Relaxed structures: InGaSSe

A uniaxial stress strained InGaSSe along [100]. Positive strain is tensile. Indices refer to the conventional cell of the ordered crystal (Pm). On the hexagonal axes of the simpler crystal in which S and Se aren't told apart, [100] is of the type <10-10>. The atoms and the rest of the lattice relaxed, so that the only stress is the imposed one.

InGaSSe (Pm), -0.75% uniaxial strain along [100], relaxed in PBE+D3(BJ) (VASP):
{"group": "Pm", "cell": {"a": 6.56, "b": 3.827, "c": 16.073, "beta": 90.03}, "sites": [["Ga", "1a", 0.8362, 0, 0.0723], ["Ga", "1a", 0.8407, 0, 0.9202], ["Ga", "1b", 0.3287, 0.5, 0.9199], ["Ga", "1b", 0.3319, 0.5, 0.0724], ["In", "1a", 0.4957, 0, 0.417], ["In", "1a", 0.4972, 0, 0.5907], ["In", "1b", 0.9985, 0.5, 0.5905], ["In", "1b", 0.9997, 0.5, 0.4172], ["S", "1a", 0.1684, 0, 0.8575], ["S", "1a", 0.833, 0, 0.6665], ["S", "1b", 0.3324, 0.5, 0.6674], ["S", "1b", 0.3324, 0.5, 0.3404], ["Se", "1a", 0.1696, 0, 0.1458], ["Se", "1a", 0.8322, 0, 0.3295], ["Se", "1b", 0.6677, 0.5, 0.1436], ["Se", "1b", 0.6689, 0.5, 0.8491]]}

InGaSSe (Pm), +0.75% uniaxial strain along [100], relaxed in PBE+D3(BJ) (VASP):
{"group": "Pm", "cell": {"a": 6.659, "b": 3.812, "c": 16.014, "beta": 90.04}, "sites": [["Ga", "1a", 0.8355, 0, 0.0726], ["Ga", "1a", 0.8397, 0, 0.9199], ["Ga", "1b", 0.3271, 0.5, 0.9196], ["Ga", "1b", 0.3311, 0.5, 0.0727], ["In", "1a", 0.4987, 0, 0.4166], ["In", "1a", 0.5001, 0, 0.591], ["In", "1b", 0.0017, 0.5, 0.5909], ["In", "1b", 0.0035, 0.5, 0.4169], ["S", "1a", 0.1655, 0, 0.8575], ["S", "1a", 0.8335, 0, 0.6663], ["S", "1b", 0.333, 0.5, 0.6673], ["S", "1b", 0.3332, 0.5, 0.3404], ["Se", "1a", 0.1669, 0, 0.1458], ["Se", "1a", 0.833, 0, 0.3298], ["Se", "1b", 0.665, 0.5, 0.1434], ["Se", "1b", 0.6659, 0.5, 0.8493]]}

InGaSSe (Pm), +1.5% uniaxial strain along [100], relaxed in PBE+D3(BJ) (VASP):
{"group": "Pm", "cell": {"a": 6.709, "b": 3.805, "c": 15.981, "beta": 90.04}, "sites": [["Ga", "1a", 0.8352, 0, 0.0728], ["Ga", "1a", 0.8392, 0, 0.9197], ["Ga", "1b", 0.3264, 0.5, 0.9194], ["Ga", "1b", 0.3307, 0.5, 0.0729], ["In", "1a", 0.5, 0, 0.4164], ["In", "1a", 0.5015, 0, 0.5912], ["In", "1b", 0.0031, 0.5, 0.5911], ["In", "1b", 0.0053, 0.5, 0.4167], ["S", "1a", 0.1642, 0, 0.8575], ["S", "1a", 0.8337, 0, 0.6662], ["S", "1b", 0.3333, 0.5, 0.6673], ["S", "1b", 0.3335, 0.5, 0.3403], ["Se", "1a", 0.1656, 0, 0.1459], ["Se", "1a", 0.8333, 0, 0.3299], ["Se", "1b", 0.6637, 0.5, 0.1434], ["Se", "1b", 0.6647, 0.5, 0.8493]]}

InGaSSe (Pm), +1.5% uniaxial strain along [100], other dimensions held, relaxed in PBE+D3(BJ) (VASP):
{"group": "Pm", "cell": {"a": 6.709, "b": 3.819, "c": 16.044, "beta": 90.04}, "sites": [["Ga", "1a", 0.8353, 0, 0.0725], ["Ga", "1a", 0.8395, 0, 0.9199], ["Ga", "1b", 0.3268, 0.5, 0.9197], ["Ga", "1b", 0.331, 0.5, 0.0727], ["In", "1a", 0.4994, 0, 0.4166], ["In", "1a", 0.5009, 0, 0.5909], ["In", "1b", 0.0024, 0.5, 0.5909], ["In", "1b", 0.0044, 0.5, 0.417], ["S", "1a", 0.1649, 0, 0.8582], ["S", "1a", 0.8335, 0, 0.6656], ["S", "1b", 0.3331, 0.5, 0.6666], ["S", "1b", 0.3332, 0.5, 0.3411], ["Se", "1a", 0.1661, 0, 0.1452], ["Se", "1a", 0.8331, 0, 0.3305], ["Se", "1b", 0.6644, 0.5, 0.1428], ["Se", "1b", 0.6653, 0.5, 0.8499]]}
